Relaxed structures: MnAu2

In MnAu2, one Au atom in 18 was replaced by Ga or Ag. All runs used one cell of 27 atoms, in which the atoms and the lattice relaxed.

MnAu2 (I4/mmm), spin-polarized, relaxed in PBE:
{"group": "I4/mmm", "cell": {"a": 3.388, "c": 8.815}, "sites": [["Au", "4e", 0, 0, 0.3399], ["Mn", "2a", 0, 0, 0]]}

Ga substituting for Au in MnAu2 (I4/mmm), 1 in 18, spin-polarized, relaxed in PBE:
{"group": "I4mm", "cell": {"a": 10.243, "c": 8.696}, "sites": [["Au", "2a", 0, 0, 0.0226], ["Au", "8c", 0.1591, 0.1591, 0.5022], ["Au", "8c", 0.1673, 0.1673, 0.8304], ["Au", "8d", 0, 0.3329, 0.3247], ["Au", "8d", 0, 0.3352, 0.0037], ["Ga", "2a", 0, 0, 0.3336], ["Mn", "2a", 0, 0, 0.6821], ["Mn", "8c", 0.1715, 0.1715, 0.1629], ["Mn", "8d", 0, 0.3326, 0.6664]]}

Ag substituting for Au in MnAu2 (I4/mmm), 1 in 18, spin-polarized, relaxed in PBE:
{"group": "I4mm", "cell": {"a": 10.155, "c": 8.827}, "sites": [["Ag", "2a", 0, 0, 0.3295], ["Au", "2a", 0, 0, 0.0113], ["Au", "8c", 0.1649, 0.1649, 0.5077], ["Au", "8c", 0.1671, 0.1671, 0.8285], ["Au", "8d", 0, 0.3295, 0.325], ["Au", "8d", 0, 0.336, 0.0048], ["Mn", "2a", 0, 0, 0.6719], ["Mn", "8c", 0.1679, 0.1679, 0.1631], ["Mn", "8d", 0, 0.3334, 0.6676]]}
